Computed properties of CaLa2Cu (R-3m)

This crystal was derived from CaLa2Ir (R-3m) by replacing Ir by Cu.

We optimised the atoms and lattice with plane-wave r2SCAN in our DFT code, keeping the symmetry. For comparison we relaxed it with the hybrid HSE06 (our DFT code), PBEsol (our DFT code) and the machine-learned potential PET-OMat-S.

Computing times, on virtual CPUs of a shared AMD EPYC server
Method | k-points | One run
r2SCAN (our DFT code) | 10×10×10 | 81 s on 1 CPU
r2SCAN (VASP) | 10×10×10 | not given
PBEsol (our DFT code) | 10×10×10 | 44 s on 1 CPU
r2SCAN+rVV10 (VASP) | 10×10×10 | not given
MS-PBEl (VASP) | 10×10×10 | not given
HSE06 (our DFT code) | 8×8×8 | 42 s on 8 CPUs
PET-OMat-S | n/a | under 1 s on 1 CPU
One run is the wall time to compute the 4-atom cell from scratch, at fixed geometry with those k-points, plus any analysis of its bands, orbitals and charges, which differs between methods.

A machine-learned potential finds that this structure, once disturbed, distorts and gains at least 82 meV per atom. HSE06 tends to make a metal's bands too wide and its moments too large, so a GGA is often nearer to measurement. The density of states is a broadened average over interpolated bands, and can be 20% or more from the value at the Fermi level itself.

{"space_group": "R-3m (No. 166, hexagonal axes)", "abc_angstrom": [3.891, 3.891, 31.723], "angles": [90, 90, 120], "sites": [["Ca", "3a", 0, 0, 0], ["La", "6c", 0, 0, 0.2272], ["Cu", "3b", 0, 0, 0.5]]}

Property | Method and value
Formation energy (eV/atom) | r2SCAN gives 0.073, HSE06 gives 0.073, PBEsol gives 0.100, PET-OMat-S gives 0.058
Volume per atom (Å³) | r2SCAN gives 34.65, HSE06 gives 34.94, PBEsol gives 31.70, PET-OMat-S gives 33.38
Bulk modulus (GPa) | PBEsol gives 24, PET-OMat-S gives 23
Density of states at E_F (states/eV per atom) | r2SCAN gives 1.34, HSE06 gives 1.16, PBEsol gives 1.32
Shear modulus (GPa) | PBEsol gives 8, PET-OMat-S gives 6
Debye temperature from elasticity (K) | PBEsol gives 131, PET-OMat-S gives 120

It has no band gap in r2SCAN. It has none in HSE06 either.

At 0 K, r2SCAN finds no imaginary vibration at the zone centre, though PET-OMat-S finds it unstable, with imaginary vibration in a supercell of 64 atoms (down to 34i cm⁻¹). In r2SCAN it is unstable against its elements.